Relaxed structures: CoZnTe2

A uniaxial stress strained CoZnTe2 along [11-20]. Positive strain is tensile. The atoms and the rest of the lattice relaxed, so that the only stress is the imposed one.

CoZnTe2 (P-3m1), relaxed in AM05 (VASP):
{"group": "P-3m1", "cell": {"a": 4.184, "c": 5.149}, "sites": [["Co", "1b", 0, 0, 0.5], ["Te", "2d", "1/3", "2/3", 0.2857], ["Zn", "1a", 0, 0, 0]]}

CoZnTe2 (P-3m1), relaxed in RPBE (SIESTA):
{"group": "P-3m1", "cell": {"a": 4.275, "c": 5.366}, "sites": [["Co", "1b", 0, 0, 0.5], ["Te", "2d", "1/3", "2/3", 0.2824], ["Zn", "1a", 0, 0, 0]]}

CoZnTe2 (P-3m1), -1.5% uniaxial strain along [11-20], relaxed in PBEsol (Quantum ESPRESSO):
{"group": "C2/m", "cell": {"a": 7.33, "b": 4.14, "c": 5.159, "beta": 90.5}, "sites": [["Co", "2c", 0, 0, 0.5], ["Te", "4i", 0.1672, 0.5, 0.7164], ["Zn", "2a", 0, 0, 0]]}

CoZnTe2 (P-3m1), -1.5% uniaxial strain along [11-20], relaxed in AM05 (VASP):
{"group": "C2/m", "cell": {"a": 7.297, "b": 4.122, "c": 5.173, "beta": 90.51}, "sites": [["Co", "2c", 0, 0, 0.5], ["Te", "4i", 0.1671, 0.5, 0.7148], ["Zn", "2a", 0, 0, 0]]}

CoZnTe2 (P-3m1), -1.5% uniaxial strain along [11-20], relaxed in RPBE (SIESTA):
{"group": "C2/m", "cell": {"a": 7.443, "b": 4.211, "c": 5.386, "beta": 90.35}, "sites": [["Co", "2c", 0, 0, 0.5], ["Te", "4i", 0.167, 0.5, 0.7177], ["Zn", "2a", 0, 0, 0]]}

CoZnTe2 (P-3m1), -0.75% uniaxial strain along [11-20], relaxed in PBEsol (Quantum ESPRESSO):
{"group": "C2/m", "cell": {"a": 7.304, "b": 4.171, "c": 5.146, "beta": 90.24}, "sites": [["Co", "2c", 0, 0, 0.5], ["Te", "4i", 0.1669, 0.5, 0.7161], ["Zn", "2a", 0, 0, 0]]}

CoZnTe2 (P-3m1), -0.75% uniaxial strain along [11-20], relaxed in AM05 (VASP):
{"group": "C2/m", "cell": {"a": 7.272, "b": 4.153, "c": 5.161, "beta": 90.24}, "sites": [["Co", "2c", 0, 0, 0.5], ["Te", "4i", 0.1669, 0.5, 0.7145], ["Zn", "2a", 0, 0, 0]]}

CoZnTe2 (P-3m1), -0.75% uniaxial strain along [11-20], relaxed in RPBE (SIESTA):
{"group": "C2/m", "cell": {"a": 7.424, "b": 4.243, "c": 5.376, "beta": 90.19}, "sites": [["Co", "2c", 0, 0, 0.5], ["Te", "4i", 0.1669, 0.5, 0.7176], ["Zn", "2a", 0, 0, 0]]}

CoZnTe2 (P-3m1), +0.75% uniaxial strain along [11-20], relaxed in PBEsol (Quantum ESPRESSO):
{"group": "C2/m", "cell": {"a": 7.257, "b": 4.234, "c": 5.121, "beta": 90.21}, "sites": [["Co", "2c", 0, 0, 0.5], ["Te", "4i", 0.1664, 0.5, 0.2844], ["Zn", "2a", 0, 0, 0]]}

CoZnTe2 (P-3m1), +0.75% uniaxial strain along [11-20], relaxed in AM05 (VASP):
{"group": "C2/m", "cell": {"a": 7.226, "b": 4.216, "c": 5.136, "beta": 90.23}, "sites": [["Co", "2c", 0, 0, 0.5], ["Te", "4i", 0.1664, 0.5, 0.286], ["Zn", "2a", 0, 0, 0]]}

CoZnTe2 (P-3m1), +0.75% uniaxial strain along [11-20], relaxed in RPBE (SIESTA):
{"group": "C2/m", "cell": {"a": 7.382, "b": 4.307, "c": 5.354, "beta": 90.19}, "sites": [["Co", "2c", 0, 0, 0.5], ["Te", "4i", 0.1664, 0.5, 0.2827], ["Zn", "2a", 0, 0, 0]]}

CoZnTe2 (P-3m1), +1.5% uniaxial strain along [11-20], relaxed in PBEsol (Quantum ESPRESSO):
{"group": "C2/m", "cell": {"a": 7.234, "b": 4.266, "c": 5.111, "beta": 90.43}, "sites": [["Co", "2c", 0, 0, 0.5], ["Te", "4i", 0.1661, 0.5, 0.2846], ["Zn", "2a", 0, 0, 0]]}

CoZnTe2 (P-3m1), +1.5% uniaxial strain along [11-20], relaxed in AM05 (VASP):
{"group": "C2/m", "cell": {"a": 7.204, "b": 4.247, "c": 5.124, "beta": 90.45}, "sites": [["Co", "2c", 0, 0, 0.5], ["Te", "4i", 0.1662, 0.5, 0.2862], ["Zn", "2a", 0, 0, 0]]}

CoZnTe2 (P-3m1), +1.5% uniaxial strain along [11-20], relaxed in RPBE (SIESTA):
{"group": "C2/m", "cell": {"a": 7.359, "b": 4.339, "c": 5.341, "beta": 90.31}, "sites": [["Co", "2c", 0, 0, 0.5], ["Te", "4i", 0.1663, 0.5, 0.2831], ["Zn", "2a", 0, 0, 0]]}

CoZnTe2 (P-3m1), +1.5% uniaxial strain along [11-20], other dimensions held, relaxed in PBEsol (Quantum ESPRESSO):
{"group": "C2/m", "cell": {"a": 7.28, "b": 4.266, "c": 5.134, "beta": 90.0}, "sites": [["Co", "2c", 0, 0, 0.5], ["Te", "4i", 0.1665, 0.5, 0.7144], ["Zn", "2a", 0, 0, 0]]}

CoZnTe2 (P-3m1), +1.5% uniaxial strain along [11-20], other dimensions held, relaxed in AM05 (VASP):
{"group": "C2/m", "cell": {"a": 7.248, "b": 4.247, "c": 5.148, "beta": 90.0}, "sites": [["Co", "2c", 0, 0, 0.5], ["Te", "4i", 0.1666, 0.5, 0.7129], ["Zn", "2a", 0, 0, 0]]}

CoZnTe2 (P-3m1), +1.5% uniaxial strain along [11-20], other dimensions held, relaxed in RPBE (SIESTA):
{"group": "C2/m", "cell": {"a": 7.404, "b": 4.339, "c": 5.366, "beta": 90.0}, "sites": [["Co", "2c", 0, 0, 0.5], ["Te", "4i", 0.1666, 0.5, 0.7162], ["Zn", "2a", 0, 0, 0]]}
